Computed properties of CuIn2Se3Cl (Cm)

The starting structure is a calculated one, made by putting other elements into a structure from the Materials Project or the Crystallography Open Database and relaxing it with the learned potential PET-OMat.

How was it computed?
We optimised the atoms and lattice with plane-wave r2SCAN in our DFT code, keeping the symmetry. For comparison we relaxed it with the hybrid HSE06 (our DFT code) and PBEsol (our DFT code).

Computing times, on virtual CPUs of a shared AMD EPYC server
Method | k-points | One run
r2SCAN (our DFT code) | 6×6×4 | 98 s on 1 CPU
r2SCAN (VASP) | 6×6×4 | not given
PBEsol (our DFT code) | 6×6×4 | 62 s on 1 CPU
r2SCAN+D3(BJ)-ATM (our DFT code) | 6×6×4 | 62 s on 1 CPU
TM (VASP) | 6×6×4 | not given
HSE06 (our DFT code) | 6×6×4 | 1.7 min on 4 CPUs
One run is the wall time to compute the 7-atom cell from scratch, at fixed geometry with those k-points, plus any analysis of its bands, orbitals and charges, which differs between methods.

What does the calculation predict?
Band gap (eV): r2SCAN gives 0.51, HSE06 gives 1.32, PBEsol gives 0.24
Formation energy (eV/atom): r2SCAN gives −0.718, HSE06 gives −0.709, PBEsol gives −0.538
Volume per atom (Å³): r2SCAN gives 27.63, HSE06 gives 28.31, PBEsol gives 26.90
Bulk modulus (GPa): PBEsol gives 24
Harmonic-mean electron mass (m_e): r2SCAN gives 0.155
Shear modulus (GPa): PBEsol gives 13

In r2SCAN the gap is direct; the valence edge is mainly Cu d and Se p.

What is known of its stability?
At 0 K, PBEsol finds no imaginary vibration at the zone centre.

Where are the atoms?
The crystal is monoclinic (Cm). Its primitive cell in POSCAR format:
CuIn2Se3Cl
1.0
6.7333 -2.0578 0.0206
6.7333 2.0578 0.0206
-1.1206 0 6.9766
Cl Cu Se In
1 1 3 2
Direct
0.1822 0.1822 0.0383
0.0022 0.0022 0.998
0.4523 0.4523 0.8323
0.7 0.7 0.5301
0.932 0.932 0.2863
0.2583 0.2583 0.7486
0.5007 0.5007 0.4852

Cu has 1 Cl at 2.40 and 3 Se at 2.37 to 2.41 Å.